Ni3AgCu2Bi2 (Pmm2)

Ni3AgCu2Bi2 was modelled from Ni3AgCu2Sn2 (Pmm2; itself made from Cu3Sn by substitution) by replacing Sn by Bi.

How was it computed?
VASP relaxed the cell in PBE, with PBE PAW potentials (Ni, Cu, Ag, Bi_d), a 500 eV cutoff, Gaussian smearing of 0.1 eV. A copy was also relaxed with the machine-learned potential PET-OMat-S.

Computing times, on virtual CPUs of a shared server
Method | k-points | One run
PBE (VASP) | 9×7×9 | 2.1 min on 6 CPUs
MS2 (VASP) | 9×7×9 | 5.3 min on 12 CPUs
PET-OMat-S | n/a | under 1 s on 1 CPU
One run is the wall time to compute the 8-atom cell from scratch, at fixed geometry with those k-points, plus any analysis of its bands, orbitals and charges, which differs between methods.

The density of states is a broadened average over interpolated bands, and can be 20% or more from the value at the Fermi level itself. The properties listed below are for a state with no moment on Ni.

What does the calculation predict?
Property | PBE | PET-OMat-S
Formation energy (eV/atom) | 0.165 | 0.191
Volume per atom (Å³) | 16.29 | 16.15
Density of states at E_F (states/eV per atom) | 0.63 | n/a

It has no band gap in PBE, and the states at the Fermi level are mainly Ni d.

What is known of its stability?
At 0 K, PET-OMat-S finds almost no stiffness against one strain. In PBE it is unstable against its elements.

Where are the atoms?
The crystal is orthorhombic (Pmm2). Its primitive cell in fractional coordinates:
a, b, c = 4.24, 5.946, 5.168 Å; α, β, γ = 90°, 90°, 90°
Ni 0 0.722 0.1391
Ni 0 0.278 0.1391
Ni 0 0.5 0.7123
Cu 0.5 0.7127 0.8569
Cu 0.5 0.2873 0.8569
Ag 0.5 0 0.2491
Bi 0.5 0.5 0.3632
Bi 0 0 0.6833